Relaxed structures: V3Rh7

The outermost plane of Rh on both faces of a (100) film of V3Rh7 was replaced by Co, Pt or Au. The film has 20 atoms in its cell. They relaxed, at the in-plane lattice that an earlier step gave it.

A (100) film of V3Rh7, about 13 Å thick ({110} on the underlying cubic axes), relaxed in PBEsol:
20
Lattice="3.7646 0 0 0 5.3033 0 0 0 25.0505" pbc="T T F"
Rh 1.882 1.551 6.642
V 1.882 4.2 6.802
Rh 0 0.219 7.78
Rh 0 2.889 7.782
V 1.882 1.515 9.185
Rh 1.882 4.208 9.19
Rh 0 2.872 10.515
Rh 0 0.193 10.592
V 1.882 4.131 11.836
Rh 1.882 1.518 11.898
V 0 0.421 13.215
Rh 0 3.034 13.152
Rh 1.882 1.68 14.536
Rh 1.882 4.359 14.459
Rh 0 0.344 15.861
V 0 3.037 15.865
Rh 1.882 1.662 17.268
Rh 1.882 4.332 17.271
V 0 0.352 18.249
Rh 0 3.001 18.408

A (100) film of V3Rh7, about 13 Å thick ({110} on the underlying cubic axes), relaxed in r2SCAN:
20
Lattice="3.7646 0 0 0 5.3033 0 0 0 25.0505" pbc="T T F"
Rh 1.882 1.542 6.577
V 1.882 4.197 6.761
Rh 0 0.214 7.729
Rh 0 2.883 7.732
V 1.882 1.511 9.16
Rh 1.882 4.201 9.153
Rh 0 2.859 10.486
Rh 0 0.18 10.578
V 1.882 4.121 11.824
Rh 1.882 1.501 11.903
Rh 0 3.051 13.147
V 0 0.431 13.226
Rh 1.882 4.372 14.472
Rh 1.882 1.693 14.564
Rh 0 0.351 15.897
V 0 3.041 15.89
Rh 1.882 1.669 17.319
Rh 1.882 4.338 17.322
V 0 0.355 18.29
Rh 0 3.01 18.473

A (100) film of V3Rh7, about 13 Å thick ({110} on the underlying cubic axes), with Co for the outermost Rh, spin-polarized, relaxed in PBEsol (doubtful):
20
Lattice="3.7646 0 0 0 5.3033 0 0 0 24.7657" pbc="T T F"
Co 1.882 1.548 6.683
V 1.882 4.201 6.662
Rh 0 0.223 7.62
Rh 0 2.871 7.627
V 1.882 1.515 9.037
Rh 1.882 4.204 9.045
Rh 0 2.87 10.377
Rh 0 0.182 10.458
V 1.882 4.13 11.685
Rh 1.882 1.517 11.761
Rh 0 3.035 13.005
V 0 0.422 13.081
Rh 1.882 4.37 14.308
Rh 1.882 1.682 14.389
Rh 0 0.348 15.721
V 0 3.037 15.728
Rh 1.882 1.681 17.139
Rh 1.882 4.328 17.145
V 0 0.351 18.103
Co 0 3.004 18.083

A (100) film of V3Rh7, about 13 Å thick ({110} on the underlying cubic axes), with Co for the outermost Rh, spin-polarized, relaxed in r2SCAN (doubtful):
20
Lattice="3.7646 0 0 0 5.3033 0 0 0 24.7657" pbc="T T F"
Co 1.882 1.533 6.579
V 1.882 4.194 6.56
Rh 0 0.223 7.605
Rh 0 2.855 7.599
V 1.882 1.51 9.029
Rh 1.882 4.195 9.034
Rh 0 2.845 10.346
Rh 0 0.165 10.446
V 1.882 4.121 11.659
Rh 1.882 1.502 11.761
Rh 0 3.05 13.004
V 0 0.431 13.106
Rh 1.882 4.387 14.32
Rh 1.882 1.707 14.419
Rh 0 0.357 15.732
V 0 3.042 15.736
Rh 1.882 1.697 17.167
Rh 1.882 4.329 17.161
V 0 0.358 18.205
Co 0 3.019 18.187

A (100) film of V3Rh7, about 13 Å thick ({110} on the underlying cubic axes), with Pt for the outermost Rh, relaxed in PBEsol:
20
Lattice="3.7646 0 0 0 5.3033 0 0 0 24.7657" pbc="T T F"
Pt 1.882 1.555 6.451
V 1.882 4.21 6.65
Rh 0 0.22 7.623
Rh 0 2.91 7.609
Rh 1.882 4.215 9.041
V 1.882 1.526 9.108
Rh 0 0.201 10.439
Rh 0 2.874 10.362
Rh 1.882 1.506 11.74
V 1.882 4.129 11.696
Rh 0 3.046 13.026
V 0 0.423 13.069
Rh 1.882 4.351 14.327
Rh 1.882 1.678 14.404
Rh 0 0.337 15.725
V 0 3.026 15.658
Rh 1.882 4.332 17.143
Rh 1.882 1.642 17.156
V 0 0.342 18.115
Pt 0 2.997 18.315

A (100) film of V3Rh7, about 13 Å thick ({110} on the underlying cubic axes), with Pt for the outermost Rh, relaxed in r2SCAN:
20
Lattice="3.7646 0 0 0 5.3033 0 0 0 24.7657" pbc="T T F"
Pt 1.882 1.545 6.38
V 1.882 4.205 6.611
Rh 0 0.218 7.574
Rh 0 2.904 7.553
Rh 1.882 4.208 9.004
V 1.882 1.517 9.086
Rh 0 2.859 10.334
Rh 0 0.185 10.426
Rh 1.882 1.489 11.743
V 1.882 4.117 11.684
Rh 0 3.063 13.023
V 0 0.435 13.081
Rh 1.882 4.367 14.34
Rh 1.882 1.693 14.432
V 0 3.034 15.68
Rh 0 0.344 15.762
Rh 1.882 1.648 17.213
Rh 1.882 4.334 17.191
V 0 0.347 18.155
Pt 0 3.007 18.386

A (100) film of V3Rh7, about 13 Å thick ({110} on the underlying cubic axes), with Au for the outermost Rh, relaxed in PBEsol:
20
Lattice="3.7646 0 0 0 5.3033 0 0 0 24.7657" pbc="T T F"
Au 1.882 1.564 6.291
V 1.882 4.217 6.669
Rh 0 0.228 7.612
Rh 0 2.919 7.595
Rh 1.882 4.224 9.032
V 1.882 1.542 9.154
Rh 0 0.207 10.433
Rh 0 2.873 10.352
Rh 1.882 1.504 11.729
V 1.882 4.139 11.706
Rh 0 3.048 13.036
V 0 0.413 13.06
Rh 1.882 4.345 14.333
Rh 1.882 1.679 14.413
V 0 3.01 15.612
Rh 0 0.328 15.734
Rh 1.882 1.633 17.171
Rh 1.882 4.324 17.154
V 0 0.335 18.096
Au 0 2.988 18.475

A (100) film of V3Rh7, about 13 Å thick ({110} on the underlying cubic axes), with Au for the outermost Rh, relaxed in r2SCAN:
20
Lattice="3.7646 0 0 0 5.3033 0 0 0 24.7657" pbc="T T F"
Au 1.882 1.56 6.19
V 1.882 4.215 6.632
Rh 0 2.914 7.527
Rh 0 0.233 7.552
Rh 1.882 4.222 8.991
V 1.882 1.538 9.145
Rh 0 2.861 10.32
Rh 0 0.192 10.419
Rh 1.882 1.491 11.73
V 1.882 4.129 11.695
Rh 0 3.061 13.036
V 0 0.423 13.07
Rh 1.882 4.36 14.347
Rh 1.882 1.691 14.446
V 0 3.013 15.62
Rh 0 0.33 15.775
Rh 1.882 1.638 17.239
Rh 1.882 4.319 17.214
V 0 0.337 18.134
Au 0 2.992 18.576
